Relaxed structures: InAlP2

Biaxial strain was applied to InAlP2 in the (0001) plane. Positive strain is tensile. Indices refer to the conventional cell of the ordered crystal (R3m). On the cubic axes of the simpler crystal in which Al and In aren't told apart, (0001) is of the type {111}. The atoms and the rest of the lattice relaxed, so that the only stress is the imposed one.

InAlP2 (R3m), -1.2% biaxial strain in the (0001) plane, relaxed in PBEsol (VASP):
{"group": "R3m", "cell": {"a": 3.961, "c": 19.803}, "sites": [["Al", "3a", 0, 0, 0.5], ["In", "3a", 0, 0, 0.9986], ["P", "3a", 0, 0, 0.3812], ["P", "3a", 0, 0, 0.8703]]}

InAlP2 (R3m), -2.4% biaxial strain in the (0001) plane, relaxed in PBEsol (VASP):
{"group": "R3m", "cell": {"a": 3.913, "c": 19.948}, "sites": [["Al", "3a", 0, 0, 0.5005], ["In", "3a", 0, 0, 0.0021], ["P", "3a", 0, 0, 0.1292], ["P", "3a", 0, 0, 0.6182]]}

InAlP2 (R3m), -3.6% biaxial strain in the (0001) plane, relaxed in PBEsol (VASP):
{"group": "R3m", "cell": {"a": 3.865, "c": 20.098}, "sites": [["Al", "3a", 0, 0, 0.4991], ["In", "3a", 0, 0, 0.9972], ["P", "3a", 0, 0, 0.3824], ["P", "3a", 0, 0, 0.8713]]}

InAlP2 (R3m), -3.6% biaxial strain in the (0001) plane, other dimensions held, relaxed in PBEsol (VASP):
{"group": "R3m", "cell": {"a": 3.865, "c": 19.662}, "sites": [["Al", "3a", 0, 0, 0.4998], ["In", "3a", 0, 0, 0.9976], ["P", "3a", 0, 0, 0.382], ["P", "3a", 0, 0, 0.8706]]}
